Computed properties of VAl4 (I4/m)

This crystal was derived from MnAl4 (I4/m) by replacing Mn by V.

Structure relaxed by PBEsol in the program VASP. Relaxed separately: the hybrid HSE06 (our DFT code), the machine-learned potential PET-OMat-S and r2SCAN (our DFT code).

Computing times, on virtual CPUs of a shared AMD EPYC server
Method | k-points | One run
PBEsol (VASP) | 12×12×12 | not given
r2SCAN (our DFT code) | 12×12×12 | 30 s on 1 CPU
HSE06 (our DFT code) | 10×10×10 | 32 s on 6 CPUs
HSE12s (our DFT code) | 10×10×10 | 32 s on 6 CPUs
PET-OMat-S | n/a | under 1 s on 1 CPU
One run is the wall time to compute the 5-atom cell from scratch, at fixed geometry with those k-points, plus any analysis of its bands, orbitals and charges, which differs between methods.

HSE06 tends to make a metal's bands too wide and its moments too large, so a GGA is often nearer to measurement. The density of states is a broadened average over interpolated bands, and can be 20% or more from the value at the Fermi level itself.

The crystal is tetragonal (I4/m). Its primitive cell in POSCAR format:
VAl4
1.0
-3.1862 3.1862 1.8359
3.1862 -3.1862 1.8359
3.1862 3.1862 -1.8359
Al V
4 1
Direct
0.2081 0.3929 0.601
0.7919 0.6071 0.399
0.6071 0.2081 0.8153
0.3929 0.7919 0.1847
0 0 0

Formation energy (eV/atom): PBEsol gives −0.143, HSE06 gives −0.188, PET-OMat-S gives −0.157, r2SCAN gives −0.178
Volume per atom (Å³): PBEsol gives 14.91, HSE06 gives 14.93, PET-OMat-S gives 15.36, r2SCAN gives 14.89
Bulk modulus (GPa): PET-OMat-S gives 97
Density of states at E_F (states/eV per atom): PBEsol gives 0.63, HSE06 gives 0.37, r2SCAN gives 0.51
Highest phonon at Γ (cm⁻¹): HSE06 gives 370, PET-OMat-S gives 344, r2SCAN gives 371

It has no band gap in PBEsol. It has none in HSE06 or HSE12s either.

At 0 K, PBEsol in our DFT code finds no imaginary vibration at the zone centre.